Relaxed structures: NaNO3

One point defect at a time was put into NaNO3: N vacancy; Na vacancy. The perfect cell has 40 atoms. Its lattice was held, and the atoms relaxed.

A neutral N vacancy in NaNO3 (R-3c), 40-atom cell, spin-polarized, relaxed in PBEsol (VASP):
39
Lattice="5.1134 2.9522 -5.4799 0 -5.9045 -5.4799 -5.1134 2.9522 -5.4799" pbc="T T T"
Na -0.057 2.906 -13.631
O 1.297 -0.059 -12.354
O -0.59 -1.16 -12.311
N 0.038 -0.069 -12.332
O -0.599 1.023 -12.333
O 3.198 -2.598 -9.582
O -1.963 -2.498 -9.594
O 1.305 -1.508 -9.598
N 2.566 -1.508 -9.597
O -3.856 -1.406 -9.604
N -2.593 -1.408 -9.597
O 3.197 -0.414 -9.609
O -1.966 -0.312 -9.592
O 0.65 1.838 -9.611
O -1.238 2.939 -9.591
N 0.026 2.933 -9.599
O 0.66 4.022 -9.597
Na 0.003 -0.018 -8.239
Na -2.545 4.393 -8.198
O -0.578 -4.054 -6.853
O -3.191 0.323 -6.91
O 1.95 0.358 -6.926
N -2.568 1.423 -6.889
O -1.311 1.434 -6.876
N 2.573 1.454 -6.863
O -3.214 2.507 -6.888
O 1.942 2.542 -6.857
N 0.056 -2.967 -6.828
O 1.319 -2.973 -6.806
O -0.565 -1.869 -6.82
O 3.834 1.451 -6.806
Na 2.616 -1.439 -5.554
Na -2.53 -1.498 -5.507
Na -5.099 2.941 -5.476
Na -0.002 2.842 -5.447
O 0.095 -0.176 -4.11
O -1.252 -0.082 -4.127
O 0.734 1.014 -4.13
Na -2.47 1.433 -2.777

A neutral Na vacancy in NaNO3 (R-3c), 40-atom cell, spin-polarized, relaxed in PBEsol (VASP):
{"group": "R-3", "cell": {"a": 10.227, "c": 16.44}, "sites": [["N", "6c", 0, 0, 0.2492], ["N", "18f", 0.0037, 0.5004, 0.7476], ["Na", "3a", 0, 0, 0], ["Na", "9d", 0, 0.5, 0.5], ["Na", "9e", 0, 0.5, 0], ["O", "18f", 0.0014, 0.1239, 0.2491], ["O", "18f", 0.0061, 0.378, 0.7474], ["O", "18f", 0.0427, 0.837, 0.0858], ["O", "18f", 0.0491, 0.2153, 0.5905]]}
